Relaxed structures: BaSrSi4

In BaSrSi4, one Ba atom in 4 was replaced by K, Rb or La. All runs used one cell of 24 atoms, in which the atoms and the lattice relaxed.

K substituting for Ba in BaSrSi4 (P2/m), 1 in 4, relaxed in PBEsol (VASP):
{"group": "C2/m", "cell": {"a": 10.406, "b": 15.951, "c": 8.612, "beta": 126.89}, "sites": [["Ba", "2c", 0, 0, 0.5], ["Ba", "4h", 0, 0.2519, 0.5], ["K", "2d", 0, 0.5, 0.5], ["Si", "4i", 0.1222, 0, 0.1637], ["Si", "4i", 0.1233, 0.5, 0.1609], ["Si", "8j", 0.1214, 0.2505, 0.1629], ["Si", "8j", 0.1329, 0.1253, 0.328], ["Si", "8j", 0.1373, 0.3759, 0.331], ["Sr", "8j", 0.2477, 0.3757, 0.9957]]}

Rb substituting for Ba in BaSrSi4 (P2/m), 1 in 4, relaxed in PBEsol (VASP):
{"group": "C2/m", "cell": {"a": 10.45, "b": 15.975, "c": 8.625, "beta": 126.93}, "sites": [["Ba", "2d", 0, 0.5, 0.5], ["Ba", "4h", 0, 0.2478, 0.5], ["Rb", "2c", 0, 0, 0.5], ["Si", "4i", 0.1206, 0.5, 0.1632], ["Si", "4i", 0.1231, 0, 0.1609], ["Si", "8j", 0.1224, 0.2503, 0.1619], ["Si", "8j", 0.133, 0.3747, 0.3283], ["Si", "8j", 0.139, 0.125, 0.3296], ["Sr", "8j", 0.2478, 0.1242, 0.9966]]}

La substituting for Ba in BaSrSi4 (P2/m), 1 in 4, relaxed in PBEsol (VASP):
{"group": "C2/m", "cell": {"a": 9.938, "b": 16.031, "c": 8.555, "beta": 125.46}, "sites": [["Ba", "2c", 0, 0, 0.5], ["Ba", "4h", 0, 0.2486, 0.5], ["La", "2d", 0, 0.5, 0.5], ["Si", "4i", 0.1171, 0.5, 0.1636], ["Si", "4i", 0.1218, 0, 0.164], ["Si", "8j", 0.1154, 0.2519, 0.1641], ["Si", "8j", 0.1333, 0.3773, 0.3326], ["Si", "8j", 0.1431, 0.1246, 0.3302], ["Sr", "8j", 0.2488, 0.1257, 0]]}
